Relaxed structures: LiHSe

One point defect at a time was put into LiHSe: Li vacancy; Li interstitial. The perfect cell has 72 atoms. Its lattice was held, and the atoms relaxed.

A neutral Li vacancy in LiHSe (Cc), 72-atom cell, spin-polarized, relaxed in PBEsol:
71
Lattice="3.3649 8.6124 -6.3756 3.3649 -8.6124 -6.3756 -11.5387 0 0.1225" pbc="T T T"
H -1.658 0.272 -11.457
H 4.046 0.383 -11.492
Se 2.25 -1.481 -11.11
Se -0.669 1.334 -11.101
Se 5.075 1.397 -11.129
Se -3.524 -1.413 -10.965
Li 3.61 -3.009 -9.546
Li -2.082 -2.936 -9.535
Li 0.745 -0.155 -9.508
Li -2.147 2.681 -9.486
Li 3.596 2.756 -9.494
Li -5.119 -0.152 -9.427
H -4.767 -3.221 -8.308
H 0.914 -3.229 -8.346
H 3.801 -0.4 -8.308
H -4.764 2.514 -8.26
H 0.935 2.47 -8.283
H -1.928 5.323 -8.285
H -1.886 -0.346 -8.239
H 4.028 5.393 -8.113
Se 1.928 -4.264 -8.003
Se -3.758 -4.237 -7.905
Se -0.875 -1.366 -7.853
Se -3.782 1.465 -7.87
Se 1.98 1.477 -7.914
Se -0.883 4.325 -7.927
Se -6.705 -1.398 -7.797
Se -6.594 4.247 -7.763
Li -2.411 -8.526 -6.303
Li -5.264 -5.606 -6.277
Li 0.461 -5.595 -6.339
Li 3.321 -2.785 -6.349
Li -2.395 -2.738 -6.304
Li -5.295 0.144 -6.255
Li 0.53 0.121 -6.285
Li -2.374 2.997 -6.292
Li 0.466 5.858 -6.32
Li -8.16 -8.481 -6.186
Li -8.167 2.983 -6.214
H -4.941 4.269 -5.748
H -7.707 6.101 -5.163
H -7.914 -5.433 -5.054
H -2.178 -5.398 -5.078
H -5.05 -2.529 -5.073
H 0.691 -2.537 -5.085
H -2.136 0.315 -5.134
H 0.734 3.208 -5.105
H -7.951 0.31 -4.964
H -2.219 6.144 -5.039
Se 1.749 4.237 -4.757
Se -6.917 -4.398 -4.669
Se -1.157 -4.375 -4.726
Se 1.74 -1.554 -4.701
Se -4.032 -1.511 -4.7
Se -6.926 1.34 -4.651
Se -1.144 1.34 -4.713
Se -3.849 4.455 -4.74
Li -2.699 2.671 -3.188
Li -2.626 -3.014 -3.114
Li -5.523 -0.161 -3.096
Li 0.249 -0.171 -3.12
Li -8.403 2.723 -3.059
Li -8.39 -3.088 -2.967
H 0.476 2.514 -1.962
H -2.397 -0.357 -1.877
H -5.355 2.491 -1.909
H -8.178 -0.456 -1.809
Se -7.109 -1.44 -1.489
Se -1.385 -1.387 -1.527
Se -10.047 1.498 -1.457
Se -4.305 1.501 -1.544
